Tetragonal Ba2Zn7Ga from first principles

This crystal was modelled from Ba2Zn7Al (P-4m2) by replacing Al by Cd, then replacing Cd by Ga.

How was it computed?
Structure relaxed by r2SCAN in the program VASP. Relaxed separately: PBEsol (VASP), the machine-learned potential PET-OMat-S and optPBE-vdW (VASP).

Computing times, on virtual CPUs of a shared Intel Xeon server
Method | k-points | One run
r2SCAN (VASP) | 7×7×3 | 4 min on 4 CPUs
PBEsol (VASP) | 7×7×3 | 3.7 min on 1 CPU
optPBE-vdW (VASP) | 7×7×3 | 4.8 min on 2 CPUs
PET-OMat-S | n/a | under 1 s on 1 CPU
One run is the wall time to compute the 10-atom cell from scratch, at fixed geometry with those k-points, plus any analysis of its bands, orbitals and charges, which differs between methods.

optPBE-vdW is a nonlocal van der Waals functional whose exchange was fitted to molecular dimers. The density of states is a broadened average over interpolated bands, and can be 20% or more from the value at the Fermi level itself.

Where are the atoms?
The crystal is tetragonal (P-4m2). Its primitive cell in POSCAR format:
Ba2Zn7Ga
1.0
3.1788 0 3.1788
3.1788 0 -3.1788
0 10.8755 0
Ga Zn Ba
1 7 2
Direct
0 0 0.5
0 0 0
0.5 0.5 0
0.5 0.5 0.5
0 0.5 0.6264
0.5 0 0.3736
0 0.5 0.8829
0.5 0 0.1171
0 0.5 0.2491
0.5 0 0.7509

What does the calculation predict?
Property | Method and value
Formation energy (eV/atom) | r2SCAN gives −0.232, PBEsol gives −0.201, PET-OMat-S gives −0.221, optPBE-vdW gives −0.278
Volume per atom (Å³) | r2SCAN gives 21.98, PBEsol gives 21.19, PET-OMat-S gives 22.83, optPBE-vdW gives 23.08
Bulk modulus (GPa) | PET-OMat-S gives 39
Density of states at E_F (states/eV per atom) | r2SCAN gives 0.61, PBEsol gives 0.67, optPBE-vdW gives 0.69

It has no band gap in r2SCAN.

What is known of its stability?
At 0 K, PET-OMat-S finds a vibration that is very soft or unstable.